Relaxed structures: Sn2SeTe

Biaxial strain was applied to a sheet of Sn2SeTe in its plane. Positive strain is tensile. Only the atoms relaxed in the strained cells.

A sheet of Sn2SeTe, relaxed in r2SCAN (VASP):
8
Lattice="4.4293 0 0 0 8.8222 0 0 0 15.9883" pbc="T T F"
Te 0 1.138 6.425
Sn 2.215 3.475 6.578
Se 0 5.562 6.736
Sn 2.215 7.663 6.67
Sn 0 1.252 9.318
Se 2.215 3.353 9.253
Sn 0 5.44 9.411
Te 2.215 7.777 9.563

A sheet of Sn2SeTe, relaxed in PBE (SIESTA):
8
Lattice="4.4811 0 0 0 8.9254 0 0 0 15.9883" pbc="T T F"
Te 0 1.147 6.352
Sn 2.241 3.498 6.573
Se 0 5.63 6.662
Sn 2.241 7.762 6.677
Sn 0 1.258 9.311
Se 2.241 3.389 9.326
Sn 0 5.522 9.415
Te 2.241 7.872 9.636

A sheet of Sn2SeTe, +1% biaxial strain in its plane, relaxed in r2SCAN (VASP):
8
Lattice="4.4732 0 0 0 8.9114 0 0 0 15.9883" pbc="T T F"
Te 0 1.148 6.438
Sn 2.237 3.527 6.592
Se 0 5.613 6.729
Sn 2.237 7.761 6.663
Sn 0 1.244 9.325
Se 2.237 3.393 9.259
Sn 0 5.479 9.397
Te 2.237 7.857 9.55

A sheet of Sn2SeTe, +1% biaxial strain in its plane, relaxed in PBEsol (VASP):
8
Lattice="4.4034 0 0 0 8.7751 0 0 0 15.9883" pbc="T T F"
Te 0 1.13 6.398
Sn 2.202 3.445 6.648
Se 0 5.534 6.658
Sn 2.202 7.622 6.704
Sn 0 1.246 9.284
Se 2.202 3.333 9.33
Sn 0 5.423 9.34
Te 2.202 7.738 9.591

A sheet of Sn2SeTe, +1% biaxial strain in its plane, relaxed in PBE (SIESTA):
8
Lattice="4.5257 0 0 0 9.0156 0 0 0 15.9883" pbc="T T F"
Te 0 1.161 6.37
Sn 2.263 3.533 6.581
Se 0 5.687 6.662
Sn 2.263 7.841 6.669
Sn 0 1.269 9.32
Se 2.263 3.424 9.326
Sn 0 5.578 9.407
Te 2.263 7.95 9.619

A sheet of Sn2SeTe, +2% biaxial strain in its plane, relaxed in r2SCAN (VASP):
8
Lattice="4.5175 0 0 0 8.9996 0 0 0 15.9883" pbc="T T F"
Te 0 1.161 6.447
Sn 2.259 3.554 6.604
Se 0 5.669 6.724
Sn 2.259 7.834 6.662
Sn 0 1.261 9.326
Se 2.259 3.426 9.264
Sn 0 5.541 9.385
Te 2.259 7.934 9.542

A sheet of Sn2SeTe, +2% biaxial strain in its plane, relaxed in PBEsol (VASP):
8
Lattice="4.447 0 0 0 8.862 0 0 0 15.9883" pbc="T T F"
Te 0 1.141 6.412
Sn 2.223 3.475 6.655
Se 0 5.588 6.659
Sn 2.223 7.698 6.697
Sn 0 1.258 9.292
Se 2.223 3.367 9.329
Sn 0 5.48 9.333
Te 2.223 7.815 9.576

A sheet of Sn2SeTe, +2% biaxial strain in its plane, relaxed in PBE (SIESTA):
8
Lattice="4.5705 0 0 0 9.1049 0 0 0 15.9883" pbc="T T F"
Te 0 1.166 6.382
Sn 2.285 3.58 6.596
Se 0 5.736 6.657
Sn 2.285 7.936 6.663
Sn 0 1.265 9.325
Se 2.285 3.465 9.332
Sn 0 5.621 9.392
Te 2.285 8.035 9.606

A sheet of Sn2SeTe, +3% biaxial strain in its plane, relaxed in r2SCAN (VASP):
8
Lattice="4.5618 0 0 0 9.0878 0 0 0 15.9883" pbc="T T F"
Te 0 1.15 6.467
Sn 2.281 3.771 6.595
Sn 2.281 8.099 6.626
Se 0 5.669 6.736
Se 2.281 3.515 9.253
Sn 0 1.085 9.362
Sn 0 5.412 9.393
Te 2.281 8.033 9.521

A sheet of Sn2SeTe, +3% biaxial strain in its plane, relaxed in PBEsol (VASP):
8
Lattice="4.4906 0 0 0 8.9489 0 0 0 15.9883" pbc="T T F"
Te 0 1.152 6.424
Sn 2.245 3.509 6.661
Se 0 5.643 6.661
Sn 2.245 7.776 6.692
Sn 0 1.267 9.296
Se 2.245 3.401 9.327
Sn 0 5.534 9.328
Te 2.245 7.891 9.565

A sheet of Sn2SeTe, +3% biaxial strain in its plane, relaxed in PBE (SIESTA):
8
Lattice="4.6153 0 0 0 9.1941 0 0 0 15.9883" pbc="T T F"
Te 0 1.173 6.396
Sn 2.308 3.666 6.603
Se 0 5.775 6.657
Sn 2.308 8.064 6.653
Sn 0 1.227 9.335
Se 2.308 3.516 9.332
Sn 0 5.626 9.385
Te 2.308 8.119 9.593
